Relaxed structures: Fe7Co5Ni2

In Fe7Co5Ni2, a fraction x of the Ni atoms was replaced by Pt. Every composition used one cell of 14 atoms with 2 of these sites, and the atoms and the lattice relaxed.

Fe7Co5Ni2 (Cmmm), spin-polarized, unstable to distortion according to a learned potential, relaxed in PBE:
{"group": "Cmmm", "cell": {"a": 4.018, "b": 28.129, "c": 2.858}, "sites": [["Co", "2d", 0, 0, 0.5], ["Co", "4j", 0, 0.1437, 0.5], ["Co", "4j", 0, 0.4287, 0.5], ["Fe", "2b", 0, 0.5, 0], ["Fe", "4i", 0, 0.0716, 0], ["Fe", "4i", 0, 0.2154, 0], ["Fe", "4i", 0, 0.3582, 0], ["Ni", "4j", 0, 0.2877, 0.5]]}
